Relaxed structures from a DFT study of Y on B's site in BN (P63/mmc)

They can include metastable forms and reference structures, such as a clean host or a free molecule. Learned potentials proposed many of the starting structures, and made any amorphous part.

A periodic cell (B99N100Y), relaxed in r2SCAN+rVV10:
200
Lattice="12.5026 0 0 6.2513 10.8276 0 0 0 13.0573" pbc="T T T"
N 1.373 0.645 1.221
N 12.489 3.044 1.228
B 2.546 1.411 1.286
B 13.739 3.677 1.284
N 3.801 0.718 1.429
N 2.486 2.888 1.409
B 11.246 3.667 1.407
N 13.767 5.111 1.415
B 7.54 10.085 1.406
B 5.018 1.451 1.545
B 3.74 3.612 1.535
N 11.235 5.107 1.495
B 12.5 5.805 1.49
B 15.009 5.801 1.53
N 8.782 9.356 1.504
B 10.018 10.102 1.503
N 6.255 0.73 1.61
N 8.721 0.728 1.575
B 9.981 1.434 1.635
B 7.494 1.454 1.605
N 4.997 2.897 1.589
N 7.498 2.9 1.642
N 10.006 2.902 1.587
B 6.248 3.619 1.634
B 8.755 3.618 1.621
N 3.747 5.059 1.579
N 8.746 5.065 1.628
B 4.998 5.781 1.625
B 7.497 5.783 1.641
B 9.993 5.798 1.592
N 5 7.223 1.627
N 7.5 7.223 1.626
N 10.005 7.23 1.634
N 12.505 7.239 1.591
N 15.004 7.233 1.591
B 8.759 7.935 1.596
B 16.25 7.944 1.59
B 6.251 7.953 1.615
B 11.255 7.951 1.613
B 13.754 7.954 1.594
N 6.258 9.393 1.582
N 11.263 9.389 1.602
N 13.75 9.392 1.611
N 16.235 9.369 1.567
B 12.506 10.114 1.605
B 14.997 10.112 1.586
B 17.477 10.107 1.63
N 6.247 5.061 1.652
N 11.143 0.668 1.8
Y 12.771 1.602 2.724
B 3.757 0.715 4.946
B 6.252 0.719 4.883
N 4.998 1.441 4.896
N 7.502 1.442 4.916
B 5.003 2.885 4.9
B 7.5 2.885 4.913
N 3.748 3.606 4.931
N 6.251 3.607 4.89
B 3.751 5.053 4.901
B 6.251 5.051 4.887
B 8.751 5.052 4.909
B 13.752 5.059 4.946
N 5 5.773 4.89
N 7.502 5.773 4.891
N 10.003 5.772 4.905
N 12.502 5.771 4.92
N 15.001 5.771 4.896
B 4.999 7.216 4.913
B 7.502 7.216 4.909
B 10.004 7.218 4.879
B 12.503 7.219 4.874
B 15.002 7.218 4.884
N 6.25 7.939 4.95
N 8.752 7.94 4.904
N 11.253 7.939 4.867
N 13.753 7.938 4.873
N 16.253 7.939 4.916
B 11.255 9.381 4.874
B 13.753 9.382 4.884
N 10.001 10.104 4.92
N 12.503 10.104 4.872
N 15.004 10.104 4.944
B 8.746 0.718 4.981
N 2.494 1.44 5.044
B 2.508 2.89 5.026
N 8.752 3.607 4.952
N 13.748 3.603 5.045
B 11.251 5.057 4.96
B 8.757 9.378 4.96
B 16.248 9.379 4.978
N 9.999 1.442 5.101
B 9.992 2.887 5.055
N 11.252 3.607 5.083
B 6.247 9.373 5.052
N 7.501 10.103 5.081
N 17.501 10.102 5.099
B 1.266 0.704 5.221
B 11.23 0.707 5.203
B 12.497 2.906 5.223
N 12.501 1.441 5.264
N 1.25 0.736 8.216
N 3.75 0.736 8.174
N 6.251 0.735 8.16
N 8.75 0.734 8.203
N 11.25 0.735 8.239
B 2.502 1.458 8.204
B 5.002 1.457 8.168
B 7.5 1.457 8.183
B 9.998 1.458 8.233
B 12.5 1.456 8.244
N 2.501 2.903 8.186
N 5.002 2.901 8.16
N 7.501 2.901 8.175
N 10 2.901 8.215
N 12.502 2.901 8.217
B 3.753 3.623 8.172
B 6.252 3.623 8.165
B 8.75 3.624 8.191
B 11.249 3.624 8.216
B 13.753 3.624 8.204
N 3.751 5.067 8.16
N 6.252 5.066 8.158
N 8.751 5.067 8.17
N 11.251 5.067 8.182
N 13.752 5.067 8.172
B 5.002 5.788 8.164
B 7.501 5.789 8.166
B 10.001 5.789 8.172
B 12.501 5.789 8.173
B 15.003 5.788 8.167
N 5.001 7.231 8.172
N 7.502 7.233 8.168
N 10.002 7.233 8.155
N 12.502 7.232 8.151
N 15.002 7.231 8.161
B 6.251 7.952 8.189
B 8.752 7.953 8.171
B 11.252 7.954 8.153
B 13.752 7.953 8.16
B 16.253 7.952 8.182
N 6.251 9.397 8.212
N 8.753 9.397 8.183
N 11.252 9.398 8.151
N 13.752 9.396 8.163
N 16.252 9.396 8.202
B 7.501 10.117 8.215
B 10.003 10.119 8.175
B 12.502 10.119 8.16
B 15.001 10.118 8.194
B 17.502 10.117 8.228
N 2.504 1.444 11.346
N 13.756 3.609 11.344
B 1.249 0.723 11.385
B 3.753 0.722 11.366
B 6.254 0.722 11.405
B 8.756 0.722 11.436
B 11.259 0.724 11.42
N 5.004 1.444 11.375
N 7.504 1.443 11.423
N 10.005 1.443 11.428
N 12.504 1.443 11.363
B 2.502 2.887 11.352
B 5.004 2.887 11.386
B 7.504 2.887 11.424
B 10.005 2.886 11.412
B 12.504 2.883 11.385
N 3.754 3.609 11.365
N 6.254 3.609 11.412
N 8.753 3.609 11.418
N 11.253 3.609 11.372
B 3.754 5.052 11.382
B 6.254 5.052 11.415
B 8.754 5.052 11.411
B 11.254 5.051 11.377
B 13.755 5.051 11.363
N 5.004 5.774 11.405
N 7.503 5.774 11.415
N 10.003 5.774 11.391
N 12.505 5.774 11.366
N 15.006 5.774 11.37
B 5.004 7.218 11.413
B 7.504 7.218 11.408
B 10.004 7.218 11.393
B 12.505 7.217 11.388
B 15.006 7.218 11.396
N 6.253 7.939 11.409
N 8.754 7.939 11.391
N 11.254 7.939 11.39
N 13.755 7.94 11.397
N 16.256 7.939 11.411
B 6.254 9.385 11.407
B 8.752 9.384 11.38
B 11.254 9.384 11.392
B 13.756 9.384 11.414
B 16.257 9.384 11.428
N 7.503 10.104 11.371
N 10.004 10.105 11.37
N 12.505 10.105 11.405
N 15.006 10.105 11.425
N 17.506 10.105 11.422

A periodic cell (B47N48Y, charge +1, net moment 1 μB), relaxed in HSE06:
96
Lattice="3.7508 -6.4965 6.5286 -7.5016 0 6.5286 -5.001 -8.662 0" pbc="T T T"
B -3.766 -5.022 1.449
N 0.008 -1.466 1.449
B -1.251 -0.779 1.36
N -3.653 -8.033 1.46
N -2.522 -5.789 1.549
N -3.752 -3.581 1.497
B -2.501 -2.894 1.526
N -2.511 -1.454 1.476
B -1.265 -5.066 1.605
N -1.256 -3.621 1.576
B -0.001 -2.908 1.559
Y -4.95 -7.194 2.856
B -3.75 -12.271 4.877
N -5.003 -11.546 4.913
N -2.502 -11.546 4.869
B -7.51 -10.108 4.939
B -2.494 -10.11 4.928
N -8.749 -9.383 4.896
N -1.253 -9.382 4.895
B -8.759 -7.943 4.925
B -1.244 -7.945 4.929
N -0.004 -7.219 4.871
B 0 -5.775 4.88
N -1.254 -5.052 4.924
N 1.248 -5.052 4.86
B -6.252 -3.601 4.937
B -3.753 -3.601 4.95
B -1.253 -3.608 4.913
N -5 -2.889 4.908
N -2.502 -2.886 4.911
B -5.003 -1.443 4.873
B -5.002 -10.115 5.014
N -6.25 -9.378 5.037
N -3.753 -9.379 5.044
N -7.495 -7.218 5.029
N -2.506 -7.219 5.049
B -7.512 -5.768 5.014
B -2.493 -5.769 5.026
N -6.249 -5.055 5.055
N -3.755 -5.056 5.058
B -6.276 -7.952 5.217
B -3.728 -7.955 5.23
B -5.004 -5.746 5.236
N -5.001 -7.217 5.292
N -2.644 -14.508 7.918
B -3.815 -13.68 7.907
N -3.77 -12.247 7.993
N -1.287 -12.139 7.965
B -2.521 -11.48 7.97
B -11.201 -9.431 7.971
B -9.975 -7.254 8.002
N -0.031 -5.767 8.036
B -5.018 -11.533 8.117
N -9.969 -10.156 8.051
N -2.524 -10.05 8.063
B -8.739 -9.4 8.099
B -1.255 -9.364 8.071
N -8.718 -7.956 8.063
N -1.251 -7.925 8.122
B -0.008 -7.213 8.051
B -1.271 -5.042 8.143
B -4.99 -2.918 8.14
N -6.258 -12.268 8.16
B -7.505 -11.551 8.185
N -7.495 -10.113 8.174
N -5.007 -10.094 8.178
B -6.255 -9.383 8.202
B -3.767 -9.355 8.161
N -6.245 -7.94 8.212
N -3.755 -7.92 8.212
B -7.493 -7.224 8.164
B -5.005 -7.21 8.238
B -2.5 -7.209 8.189
N -7.512 -5.781 8.181
N -5.011 -5.773 8.228
N -2.508 -5.773 8.201
B -6.264 -5.057 8.206
B -3.755 -5.059 8.224
N -6.254 -3.622 8.16
N -3.744 -3.626 8.194
B -7.504 -14.437 11.38
N -8.751 -13.715 11.357
N -6.247 -13.715 11.397
B -8.751 -12.275 11.382
B -6.253 -12.272 11.401
N -4.998 -11.55 11.435
N -7.5 -11.549 11.38
B -7.5 -10.108 11.386
B -5.001 -10.104 11.399
N -6.251 -9.384 11.376
N -3.748 -9.387 11.397
B -6.25 -7.941 11.374
B -3.749 -7.94 11.373
N -5 -7.219 11.371
N -2.497 -7.22 11.374
B -4.997 -5.774 11.369

A periodic cell (B47N48Y), relaxed in HSE06:
96
Lattice="3.7508 -6.4965 6.5286 -7.5016 0 6.5286 -5.001 -8.662 0" pbc="T T T"
N -3.61 -8.025 1.346
B -3.763 -5.01 1.427
B -1.292 -0.735 1.433
N -2.506 -5.781 1.518
N -3.748 -3.577 1.503
B -2.508 -2.883 1.537
N -2.528 -1.463 1.499
N 0.001 -1.442 1.517
B -1.26 -5.055 1.602
N -1.254 -3.61 1.594
B -0.004 -2.882 1.597
Y -4.982 -7.222 2.692
B -3.749 -12.273 4.883
N -5.003 -11.547 4.917
N -2.502 -11.546 4.869
B -7.509 -10.107 4.938
B -2.496 -10.111 4.919
N -8.75 -9.383 4.902
N -1.252 -9.383 4.89
B -8.759 -7.941 4.92
B -1.244 -7.944 4.923
N -0.002 -7.219 4.875
B 0.002 -5.775 4.886
N -1.253 -5.052 4.92
N 1.248 -5.051 4.862
B -6.252 -3.602 4.931
B -3.753 -3.603 4.944
B -1.252 -3.608 4.915
N -5 -2.889 4.909
N -2.502 -2.886 4.918
B -5.004 -1.441 4.877
B -5.002 -10.114 4.995
N -6.251 -9.38 5.027
N -3.753 -9.379 5.015
N -7.497 -7.218 5.017
N -2.504 -7.219 5.023
B -7.509 -5.77 4.991
B -2.494 -5.77 5.002
N -6.249 -5.055 5.028
N -3.753 -5.055 5.034
B -6.273 -7.951 5.166
B -3.731 -7.953 5.169
N -5.001 -7.218 5.216
B -5.002 -5.751 5.174
N -2.636 -14.502 7.91
N -1.263 -12.123 7.889
B -3.802 -13.735 7.972
B -2.509 -11.496 7.971
B -11.202 -9.416 7.957
B -9.953 -7.251 7.961
N -0.057 -5.776 8.044
N -3.759 -12.267 8.06
B -5.002 -11.551 8.149
N -9.966 -10.152 8.056
N -2.527 -10.058 8.061
B -8.734 -9.397 8.101
B -1.259 -9.369 8.073
N -8.697 -7.952 8.065
N -1.265 -7.932 8.127
B -0.017 -7.217 8.065
B -1.279 -5.053 8.142
B -4.989 -2.91 8.15
N -6.256 -12.273 8.172
B -7.499 -11.555 8.191
N -7.489 -10.114 8.181
N -5.002 -10.104 8.187
B -6.246 -9.389 8.206
B -3.763 -9.362 8.164
N -6.237 -7.942 8.215
N -3.759 -7.924 8.21
B -7.479 -7.221 8.167
B -5.002 -7.21 8.239
B -2.506 -7.213 8.186
N -7.505 -5.776 8.182
N -5.013 -5.771 8.226
N -2.522 -5.776 8.195
B -3.76 -5.057 8.222
B -6.262 -5.049 8.209
N -6.255 -3.612 8.173
N -3.745 -3.623 8.197
B -7.505 -14.435 11.393
N -8.751 -13.715 11.364
N -6.248 -13.715 11.396
B -8.751 -12.276 11.395
B -6.253 -12.272 11.4
N -4.998 -11.55 11.431
N -7.5 -11.549 11.379
B -7.499 -10.108 11.389
B -5 -10.105 11.404
N -6.25 -9.385 11.38
N -3.748 -9.386 11.405
B -6.249 -7.94 11.386
B -3.75 -7.938 11.386
N -5 -7.219 11.376
N -2.499 -7.22 11.379
B -4.997 -5.773 11.395

A periodic cell (B47N48Y, charge -1, net moment 1 μB), relaxed in HSE06:
96
Lattice="3.7508 -6.4965 6.5286 -7.5016 0 6.5286 -5.001 -8.662 0" pbc="T T T"
B -1.259 -5.055 1.677
N -1.251 -3.607 1.675
B -2.51 -2.888 1.732
B -0.001 -2.876 1.672
N -6.39 -8.004 1.803
N -2.502 -5.78 1.771
B -3.774 -5.022 1.833
N -3.751 -3.58 1.768
N -2.531 -1.466 1.756
N 0.006 -1.435 1.753
B -1.294 -0.73 1.803
B -3.692 -9.406 1.878
B -2.444 -7.25 1.888
N -5.013 -5.65 1.876
N -3.597 -8.021 2.02
B -3.752 -12.255 4.802
N -2.52 -11.536 4.795
N 1.254 -5.052 4.771
B -4.998 -1.45 4.847
N -5.008 -11.547 4.874
B -7.502 -10.105 4.911
B -5.004 -10.101 4.904
B -2.51 -10.107 4.863
N -8.757 -9.383 4.88
N -6.257 -9.382 4.921
N -3.758 -9.38 4.913
N -1.251 -9.383 4.886
B -8.755 -7.938 4.851
B -6.252 -7.937 4.906
B -3.757 -7.937 4.907
B -1.252 -7.945 4.908
N -7.509 -7.218 4.898
N -5.006 -7.217 4.941
N -2.499 -7.217 4.936
N 0.002 -7.217 4.875
B -7.5 -5.775 4.883
B -5.001 -5.779 4.911
B -2.5 -5.777 4.93
B 0.003 -5.774 4.859
N -6.253 -5.053 4.917
N -3.75 -5.053 4.937
N -1.247 -5.053 4.913
B -6.25 -3.614 4.89
B -3.75 -3.613 4.925
B -1.251 -3.609 4.905
N -5.001 -2.888 4.904
N -2.502 -2.887 4.926
Y -1.144 -13.776 7.035
N -6.254 -12.272 8.12
B -7.495 -11.553 8.118
N -7.484 -10.113 8.133
N -5 -10.103 8.134
B -6.241 -9.385 8.122
N -6.235 -7.94 8.114
N -3.76 -7.926 8.112
B -5.001 -7.209 8.091
B -2.51 -7.214 8.122
N -5.011 -5.768 8.088
N -2.52 -5.774 8.098
B -3.76 -5.052 8.086
B -1.276 -5.052 8.14
B -6.259 -5.045 8.117
N -6.251 -3.607 8.148
N -3.742 -3.619 8.095
N -3.76 -12.267 8.224
B -4.996 -11.551 8.154
B -8.726 -9.395 8.229
B -3.759 -9.365 8.159
B -1.26 -9.373 8.243
N -1.269 -7.933 8.18
B -7.476 -7.218 8.169
B -0.02 -7.22 8.231
N -7.5 -5.772 8.152
N -0.056 -5.778 8.227
B -4.985 -2.904 8.168
B -3.798 -13.733 8.285
B -2.496 -11.512 8.311
N -9.961 -10.146 8.265
N -2.524 -10.065 8.251
N -8.69 -7.951 8.269
B -7.496 -14.449 11.128
N -8.752 -13.731 11.088
B -5.009 -5.785 11.149
N -6.26 -13.712 11.295
B -6.251 -12.252 11.3
N -7.482 -11.531 11.286
B -3.752 -7.953 11.294
N -4.998 -7.223 11.266
N -2.501 -7.224 11.271
B -8.75 -12.271 11.41
N -4.996 -11.546 11.37
B -7.498 -10.106 11.356
B -5.002 -10.105 11.377
N -6.246 -9.377 11.374
N -3.749 -9.386 11.383
B -6.254 -7.942 11.357

A periodic cell (B47N48Y, charge -2, net moment 2 μB), relaxed in HSE06:
96
Lattice="3.7508 -6.4965 6.5286 -7.5016 0 6.5286 -5.001 -8.662 0" pbc="T T T"
B -1.265 -5.056 1.666
N -3.749 -3.576 1.727
N -1.252 -3.608 1.655
B -2.508 -2.883 1.691
B -0.003 -2.873 1.664
N -2.527 -1.462 1.718
N -2.505 -5.781 1.766
B -3.777 -5.018 1.831
N 0.003 -1.436 1.761
B -1.294 -0.716 1.829
B -3.693 -9.408 1.865
N -6.379 -8 1.943
B -2.452 -7.255 1.867
N -5.013 -5.634 1.93
N -3.598 -8.029 2.009
B -3.763 -12.264 4.784
N -2.523 -11.539 4.78
B -2.51 -10.112 4.845
B 0.003 -5.766 4.832
N 1.23 -5.04 4.767
N -5.017 -11.541 4.856
B -7.505 -10.101 4.908
B -5.007 -10.101 4.89
N -8.755 -9.382 4.886
N -6.257 -9.38 4.92
N -3.758 -9.381 4.897
N -1.251 -9.385 4.863
B -8.751 -7.933 4.87
B -6.248 -7.935 4.894
B -3.754 -7.938 4.889
B -1.245 -7.943 4.886
N -7.5 -7.214 4.916
N -5 -7.217 4.933
N -2.498 -7.218 4.914
N 0.001 -7.217 4.855
B -7.497 -5.774 4.897
B -4.999 -5.781 4.901
B -2.5 -5.776 4.907
N -6.248 -5.055 4.923
N -3.749 -5.053 4.926
N -1.256 -5.049 4.882
B -6.25 -3.616 4.889
B -3.753 -3.613 4.916
B -1.256 -3.606 4.886
N -5.001 -2.891 4.902
N -2.507 -2.884 4.916
B -5.006 -1.447 4.862
Y -1.191 -13.756 7.042
N -6.251 -12.274 8.124
B -7.495 -11.558 8.12
N -7.483 -10.117 8.122
N -5 -10.106 8.132
B -6.241 -9.386 8.115
N -6.236 -7.941 8.105
N -3.759 -7.922 8.106
B -5.002 -7.207 8.101
B -2.506 -7.215 8.11
N -7.505 -5.774 8.146
N -5.013 -5.769 8.092
N -2.52 -5.777 8.086
B -3.761 -5.057 8.095
B -1.274 -5.055 8.137
B -6.262 -5.046 8.126
N -6.254 -3.607 8.14
N -3.742 -3.623 8.1
B -4.991 -11.556 8.162
N -9.959 -10.15 8.237
N -2.526 -10.058 8.235
B -8.727 -9.398 8.204
B -3.762 -9.361 8.152
B -1.259 -9.372 8.213
N -8.692 -7.954 8.242
N -1.263 -7.933 8.151
B -7.478 -7.219 8.157
B -0.015 -7.216 8.205
N -0.052 -5.777 8.221
B -4.987 -2.908 8.159
B -3.785 -13.744 8.341
N -3.754 -12.27 8.258
B -2.493 -11.505 8.341
N -8.737 -13.724 11.13
B -7.502 -14.436 11.201
N -6.239 -13.707 11.325
B -6.245 -12.259 11.321
N -7.481 -11.535 11.285
B -7.495 -10.11 11.341
B -3.758 -7.952 11.309
B -6.244 -7.945 11.334
N -5.003 -7.245 11.272
N -2.5 -7.234 11.311
B -8.751 -12.275 11.399
N -4.992 -11.547 11.384
B -4.999 -10.107 11.372
N -6.246 -9.387 11.352
N -3.747 -9.393 11.375
B -4.997 -5.774 11.386

A periodic cell (B47N48Y, charge +1, net moment 1 μB), relaxed in HSE06:
96
Lattice="3.7508 -6.4965 6.5286 -7.5016 0 6.5286 -5.001 -8.662 0" pbc="T T T"
N -3.653 -8.036 1.399
B -3.771 -5.021 1.445
N 0.008 -1.464 1.437
B -1.252 -0.777 1.36
N -2.526 -5.792 1.542
N -3.753 -3.579 1.493
B -2.502 -2.893 1.523
N -2.512 -1.452 1.477
B -1.27 -5.066 1.602
N -1.257 -3.619 1.576
B -0.002 -2.906 1.554
Y -4.894 -7.185 2.849
B -3.751 -12.27 4.876
N -5.005 -11.545 4.912
N -2.503 -11.546 4.865
B -7.511 -10.107 4.935
B -2.494 -10.11 4.926
N -8.751 -9.384 4.889
N -1.252 -9.384 4.89
B -8.76 -7.943 4.919
B -1.244 -7.947 4.926
N -0.005 -7.219 4.868
B -0.001 -5.776 4.879
N -1.255 -5.053 4.923
N 1.246 -5.051 4.858
B -6.253 -3.602 4.935
B -3.755 -3.601 4.948
B -1.254 -3.608 4.914
N -5.001 -2.888 4.904
N -2.504 -2.886 4.909
B -5.006 -1.442 4.867
B -5.002 -10.115 5.016
N -6.251 -9.378 5.032
N -3.753 -9.379 5.042
N -7.496 -7.219 5.024
N -2.507 -7.22 5.044
B -7.51 -5.769 5.014
B -2.494 -5.769 5.028
N -6.248 -5.055 5.055
N -3.755 -5.055 5.056
B -6.276 -7.952 5.212
B -3.728 -7.956 5.234
B -5.004 -5.746 5.237
N -5.001 -7.218 5.299
N -2.639 -14.506 7.938
B -3.811 -13.678 7.918
B -11.199 -9.433 7.94
N -3.765 -12.245 7.999
N -1.286 -12.147 7.973
B -2.515 -11.481 7.977
N -9.968 -10.156 8.041
B -9.975 -7.257 7.968
N -0.028 -5.765 8.041
B -5.014 -11.534 8.117
N -2.525 -10.05 8.062
B -8.736 -9.401 8.088
B -1.256 -9.361 8.067
N -8.718 -7.956 8.051
N -1.254 -7.921 8.12
B -0.009 -7.212 8.051
B -1.271 -5.041 8.144
B -4.993 -2.917 8.137
N -6.255 -12.267 8.16
B -7.503 -11.553 8.183
N -7.492 -10.114 8.172
N -5.005 -10.095 8.176
B -6.252 -9.383 8.201
B -3.766 -9.353 8.16
N -6.249 -7.94 8.213
N -3.759 -7.918 8.211
B -7.495 -7.222 8.161
B -5.009 -7.208 8.238
B -2.504 -7.206 8.188
N -7.516 -5.779 8.181
N -5.011 -5.771 8.23
N -2.509 -5.77 8.2
B -6.266 -5.058 8.207
B -3.757 -5.055 8.225
N -6.256 -3.622 8.158
N -3.746 -3.623 8.194
N -8.753 -13.715 11.35
B -7.505 -14.435 11.374
N -6.247 -13.716 11.387
B -8.751 -12.275 11.378
B -6.253 -12.273 11.395
N -7.5 -11.551 11.374
N -4.997 -11.552 11.43
B -7.499 -10.11 11.383
B -5.001 -10.106 11.396
N -6.25 -9.385 11.371
N -3.749 -9.387 11.393
B -6.251 -7.943 11.371
B -3.751 -7.941 11.368
N -5.002 -7.219 11.366
N -2.501 -7.219 11.365
B -4.999 -5.773 11.365

A periodic cell (B47N48Y, charge +2, net moment 2 μB), relaxed in HSE06:
96
Lattice="3.7508 -6.4965 6.5286 -7.5016 0 6.5286 -5.001 -8.662 0" pbc="T T T"
B -3.732 -5.02 1.345
N -3.643 -8.007 1.439
N -2.498 -5.774 1.416
N -0.001 -1.456 1.422
B -1.262 -0.756 1.408
N -6.343 -7.986 1.542
B -1.243 -5.051 1.538
N -1.252 -3.613 1.539
B -2.496 -2.89 1.495
B 0 -2.902 1.531
N -2.511 -1.452 1.48
Y -4.926 -7.151 2.999
B -3.752 -12.271 4.877
N -5.005 -11.545 4.922
N -2.503 -11.545 4.863
B -7.511 -10.109 4.948
B -2.493 -10.11 4.923
N -8.75 -9.384 4.895
N -1.252 -9.384 4.88
B -8.758 -7.945 4.919
B -1.243 -7.947 4.922
N -0.006 -7.219 4.863
B -0.001 -5.775 4.881
N -1.257 -5.054 4.927
N 1.247 -5.051 4.857
B -6.252 -3.601 4.928
B -3.755 -3.6 4.95
B -1.254 -3.608 4.921
N -5.001 -2.889 4.9
N -2.504 -2.887 4.914
B -5.005 -1.442 4.863
B -5.004 -10.117 5.039
N -7.493 -7.221 5.045
N -2.511 -7.221 5.049
B -7.511 -5.771 5.021
B -2.492 -5.769 5.043
N -6.252 -9.379 5.067
N -3.754 -9.377 5.055
N -6.245 -5.059 5.059
N -3.758 -5.059 5.065
B -6.282 -7.958 5.271
B -3.724 -7.96 5.285
B -5.004 -5.742 5.295
N -5.003 -7.22 5.375
N -1.261 -12.16 7.939
B -2.539 -11.509 7.922
B -11.235 -9.441 7.912
B -9.948 -7.215 7.902
B -3.801 -13.704 7.965
N -3.768 -12.263 7.987
N -9.99 -10.131 8.041
N -2.518 -10.082 8.046
N 0.001 -10.089 7.98
B -1.257 -9.373 8.046
N -8.729 -7.946 8.049
B -5.02 -11.542 8.11
B -8.744 -9.395 8.089
N -1.255 -7.937 8.116
B -0.012 -7.219 8.059
N -0.026 -5.773 8.054
B -1.272 -5.047 8.143
N -6.256 -3.614 8.147
B -4.999 -2.909 8.14
N -6.26 -12.27 8.158
B -7.509 -11.552 8.183
N -7.505 -10.109 8.171
N -5.01 -10.104 8.176
B -6.258 -9.385 8.207
B -3.768 -9.372 8.164
N -6.251 -7.941 8.226
N -3.756 -7.935 8.218
B -7.489 -7.215 8.166
B -2.506 -7.215 8.191
N -7.506 -5.775 8.163
N -5.009 -5.774 8.238
N -2.51 -5.776 8.2
B -6.256 -5.054 8.204
B -3.757 -5.055 8.231
N -3.754 -3.617 8.197
B -5.004 -7.215 8.251
N -8.752 -13.714 11.338
B -7.505 -14.435 11.354
N -6.246 -13.716 11.385
B -8.751 -12.274 11.358
B -6.249 -12.272 11.379
N -7.499 -11.551 11.362
N -4.994 -11.553 11.418
B -7.497 -10.108 11.367
B -4.999 -10.106 11.382
N -6.249 -9.386 11.359
N -3.746 -9.388 11.383
B -6.251 -7.942 11.364
B -3.752 -7.941 11.359
N -5.002 -7.219 11.361
N -2.5 -7.218 11.364
B -5 -5.774 11.357

A periodic cell (B47N48Y, charge -4), relaxed in HSE06:
96
Lattice="3.7508 -6.4965 6.5286 -7.5016 0 6.5286 -5.001 -8.662 0" pbc="T T T"
Y -4.449 -7.537 0.358
N -6.331 -8.011 1.541
N -4.98 -5.666 1.515
B -1.28 -5.053 1.804
B -3.779 -5.022 1.767
N -3.763 -3.568 1.807
N -1.265 -3.603 1.775
B -2.519 -2.877 1.811
B -0.014 -2.864 1.799
N -2.543 -1.455 1.806
B -1.29 -0.713 1.775
B -3.734 -9.335 1.932
B -2.534 -7.26 1.943
N -2.512 -5.759 1.897
N -0.02 -1.446 1.896
N -3.595 -8.036 2.617
B -3.742 -7.949 4.183
N -3.763 -9.395 4.739
N -5.024 -7.206 4.657
N -2.494 -7.202 4.73
B -4.991 -10.094 4.833
B -2.528 -10.108 4.819
N -1.261 -9.379 4.831
B -6.242 -7.921 4.788
B -1.267 -7.926 4.82
B -5.008 -5.797 4.793
B -2.5 -5.789 4.832
B -3.755 -12.269 4.911
N -2.512 -11.551 4.887
N -5.012 -11.546 4.935
B -7.504 -10.094 4.905
N -8.763 -9.376 4.904
N -6.262 -9.375 4.852
B -8.766 -7.926 4.887
N -7.515 -7.21 4.904
N -0.001 -7.215 4.898
B -7.506 -5.772 4.896
B 0.008 -5.765 4.915
N -6.259 -5.051 4.912
N -3.759 -5.049 4.855
N -1.252 -5.046 4.938
N 1.245 -5.048 4.908
B -6.256 -3.614 4.926
B -3.758 -3.615 4.922
B -1.252 -3.607 4.945
N -5.011 -2.883 4.949
N -2.51 -2.881 4.946
B -5.017 -1.435 4.913
B -3.738 -13.749 8.109
N -6.25 -12.272 8.111
N -3.746 -12.274 8.088
B -7.497 -11.552 8.133
B -4.98 -11.561 8.111
B -2.464 -11.541 8.106
N -4.999 -10.106 8.132
B -6.246 -9.386 8.141
B -3.755 -9.371 8.15
N -3.766 -7.927 8.135
B -5.013 -7.209 8.133
B -2.52 -7.207 8.121
N -5.015 -5.768 8.125
N -2.52 -5.767 8.068
B -1.263 -5.054 8.116
B -3.765 -5.046 8.101
N -3.749 -3.61 8.12
N -7.486 -10.113 8.16
N -2.519 -10.075 8.204
B -1.266 -9.367 8.239
N -6.251 -7.94 8.153
N -1.278 -7.924 8.195
B -7.513 -7.224 8.229
B -0.022 -7.213 8.238
N -0.036 -5.775 8.189
B -6.27 -5.042 8.208
N -6.257 -3.605 8.241
B -5 -2.876 8.217
N -9.977 -10.122 8.289
B -8.742 -9.39 8.266
N -8.728 -7.951 8.296
N -7.509 -5.772 8.26
B -7.513 -14.431 11.055
N -8.758 -13.712 11.07
N -6.265 -13.706 11.306
B -6.257 -12.257 11.346
N -7.493 -11.535 11.316
N -5.004 -7.237 11.345
N -2.512 -7.213 11.317
B -8.751 -12.293 11.396
N -5.004 -11.543 11.419
B -7.514 -10.103 11.364
B -5.011 -10.102 11.427
N -6.254 -9.383 11.409
N -3.755 -9.388 11.438
B -6.251 -7.936 11.4
B -3.763 -7.946 11.365
B -4.975 -5.764 11.43
